Relaxed structures: YPdZnGe2

In YPdZnGe2, every Zn atom was replaced by Mg, Ag, Cd or Hg. Each began in the structure of YPdZnGe2, and the atoms and the lattice relaxed within its symmetry.

YPdMgGe2 (I-4m2), relaxed in PBEsol (our DFT code):
{"group": "I-4m2", "cell": {"a": 4.056, "c": 11.201}, "sites": [["Ge", "4e", 0, 0, 0.3926], ["Mg", "2d", 0, 0.5, 0.75], ["Pd", "2c", 0, 0.5, 0.25], ["Y", "2a", 0, 0, 0]]}

YPdMgGe2 (I-4m2), relaxed in BEEF-vdW (VASP):
{"group": "I-4m2", "cell": {"a": 4.109, "c": 11.477}, "sites": [["Ge", "4e", 0, 0, 0.3937], ["Mg", "2d", 0, 0.5, 0.75], ["Pd", "2c", 0, 0.5, 0.25], ["Y", "2a", 0, 0, 0]]}

YPdMgGe2 (I-4m2), relaxed in r2SCAN+SOC (our DFT code):
{"group": "I-4m2", "cell": {"a": 4.093, "c": 11.238}, "sites": [["Ge", "4e", 0, 0, 0.3925], ["Mg", "2d", 0, 0.5, 0.75], ["Pd", "2c", 0, 0.5, 0.25], ["Y", "2a", 0, 0, 0]]}

YPdMgGe2 (I-4m2), relaxed in HSE06 (our DFT code):
{"group": "I-4m2", "cell": {"a": 4.09, "c": 11.249}, "sites": [["Ge", "4e", 0, 0, 0.3928], ["Mg", "2d", 0, 0.5, 0.75], ["Pd", "2c", 0, 0.5, 0.25], ["Y", "2a", 0, 0, 0]]}

YPdAgGe2 (I-4m2), relaxed in PBEsol (our DFT code):
{"group": "I-4m2", "cell": {"a": 4.155, "c": 10.617}, "sites": [["Ag", "2d", 0, 0.5, 0.75], ["Ge", "4e", 0, 0, 0.3872], ["Pd", "2c", 0, 0.5, 0.25], ["Y", "2a", 0, 0, 0]]}

YPdAgGe2 (I-4m2), relaxed in BEEF-vdW (VASP):
{"group": "I-4m2", "cell": {"a": 4.218, "c": 10.932}, "sites": [["Ag", "2d", 0, 0.5, 0.75], ["Ge", "4e", 0, 0, 0.3893], ["Pd", "2c", 0, 0.5, 0.25], ["Y", "2a", 0, 0, 0]]}

YPdAgGe2 (I-4m2), relaxed in r2SCAN+SOC (our DFT code):
{"group": "I-4m2", "cell": {"a": 4.184, "c": 10.724}, "sites": [["Ag", "2d", 0, 0.5, 0.75], ["Ge", "4e", 0, 0, 0.3881], ["Pd", "2c", 0, 0.5, 0.25], ["Y", "2a", 0, 0, 0]]}

YPdAgGe2 (I-4m2), relaxed in HSE06 (our DFT code):
{"group": "I-4m2", "cell": {"a": 4.2, "c": 10.66}, "sites": [["Ag", "2d", 0, 0.5, 0.75], ["Ge", "4e", 0, 0, 0.3875], ["Pd", "2c", 0, 0.5, 0.25], ["Y", "2a", 0, 0, 0]]}

YPdCdGe2 (I-4m2), relaxed in PBEsol (our DFT code):
{"group": "I-4m2", "cell": {"a": 4.128, "c": 11.114}, "sites": [["Cd", "2d", 0, 0.5, 0.75], ["Ge", "4e", 0, 0, 0.3922], ["Pd", "2c", 0, 0.5, 0.25], ["Y", "2a", 0, 0, 0]]}

YPdCdGe2 (I-4m2), relaxed in BEEF-vdW (VASP):
{"group": "I-4m2", "cell": {"a": 4.191, "c": 11.509}, "sites": [["Cd", "2d", 0, 0.5, 0.75], ["Ge", "4e", 0, 0, 0.3943], ["Pd", "2c", 0, 0.5, 0.25], ["Y", "2a", 0, 0, 0]]}

YPdCdGe2 (I-4m2), relaxed in r2SCAN+SOC (our DFT code):
{"group": "I-4m2", "cell": {"a": 4.164, "c": 11.202}, "sites": [["Cd", "2d", 0, 0.5, 0.75], ["Ge", "4e", 0, 0, 0.3928], ["Pd", "2c", 0, 0.5, 0.25], ["Y", "2a", 0, 0, 0]]}

YPdCdGe2 (I-4m2), relaxed in HSE06 (our DFT code):
{"group": "I-4m2", "cell": {"a": 4.169, "c": 11.184}, "sites": [["Cd", "2d", 0, 0.5, 0.75], ["Ge", "4e", 0, 0, 0.3927], ["Pd", "2c", 0, 0.5, 0.25], ["Y", "2a", 0, 0, 0]]}

YPdHgGe2 (I-4m2), unstable to distortion according to a learned potential, relaxed in PBEsol (our DFT code):
{"group": "I-4m2", "cell": {"a": 4.189, "c": 10.975}, "sites": [["Ge", "4e", 0, 0, 0.3908], ["Hg", "2d", 0, 0.5, 0.75], ["Pd", "2c", 0, 0.5, 0.25], ["Y", "2a", 0, 0, 0]]}

YPdHgGe2 (I-4m2), unstable to distortion according to a learned potential, relaxed in BEEF-vdW (VASP):
{"group": "I-4m2", "cell": {"a": 4.247, "c": 11.456}, "sites": [["Ge", "4e", 0, 0, 0.3937], ["Hg", "2d", 0, 0.5, 0.75], ["Pd", "2c", 0, 0.5, 0.25], ["Y", "2a", 0, 0, 0]]}

YPdHgGe2 (I-4m2), unstable to distortion according to a learned potential, relaxed in r2SCAN+SOC (our DFT code):
{"group": "I-4m2", "cell": {"a": 4.229, "c": 10.983}, "sites": [["Ge", "4e", 0, 0, 0.3908], ["Hg", "2d", 0, 0.5, 0.75], ["Pd", "2c", 0, 0.5, 0.25], ["Y", "2a", 0, 0, 0]]}

YPdHgGe2 (I-4m2), unstable to distortion according to a learned potential, relaxed in HSE06 (our DFT code):
{"group": "I-4m2", "cell": {"a": 4.225, "c": 11.01}, "sites": [["Ge", "4e", 0, 0, 0.3911], ["Hg", "2d", 0, 0.5, 0.75], ["Pd", "2c", 0, 0.5, 0.25], ["Y", "2a", 0, 0, 0]]}

YPdHgGe2 (I-4m2), held on the lattice of YPdZnGe2, relaxed in r2SCAN (our DFT code):
{"group": "I-4m2", "cell": {"a": 4.095, "c": 10.715}, "sites": [["Ge", "4e", 0, 0, 0.3921], ["Hg", "2d", 0, 0.5, 0.75], ["Pd", "2c", 0, 0.5, 0.25], ["Y", "2a", 0, 0, 0]]}

YPdHgGe2 (I-4m2), held on the lattice of YPdZnGe2, relaxed in PBEsol (our DFT code):
{"group": "I-4m2", "cell": {"a": 4.057, "c": 10.671}, "sites": [["Ge", "4e", 0, 0, 0.392], ["Hg", "2d", 0, 0.5, 0.75], ["Pd", "2c", 0, 0.5, 0.25], ["Y", "2a", 0, 0, 0]]}

YPdHgGe2 (I-4m2), held on the lattice of YPdZnGe2, relaxed in BEEF-vdW (VASP):
{"group": "I-4m2", "cell": {"a": 4.123, "c": 10.941}, "sites": [["Ge", "4e", 0, 0, 0.3934], ["Hg", "2d", 0, 0.5, 0.75], ["Pd", "2c", 0, 0.5, 0.25], ["Y", "2a", 0, 0, 0]]}

YPdHgGe2 (I-4m2), held on the lattice of YPdZnGe2, relaxed in r2SCAN+SOC (our DFT code):
{"group": "I-4m2", "cell": {"a": 4.093, "c": 10.719}, "sites": [["Ge", "4e", 0, 0, 0.392], ["Hg", "2d", 0, 0.5, 0.75], ["Pd", "2c", 0, 0.5, 0.25], ["Y", "2a", 0, 0, 0]]}

YPdHgGe2 (I-4m2), held on the lattice of YPdZnGe2, relaxed in HSE06 (our DFT code):
{"group": "I-4m2", "cell": {"a": 4.09, "c": 10.769}, "sites": [["Ge", "4e", 0, 0, 0.3923], ["Hg", "2d", 0, 0.5, 0.75], ["Pd", "2c", 0, 0.5, 0.25], ["Y", "2a", 0, 0, 0]]}
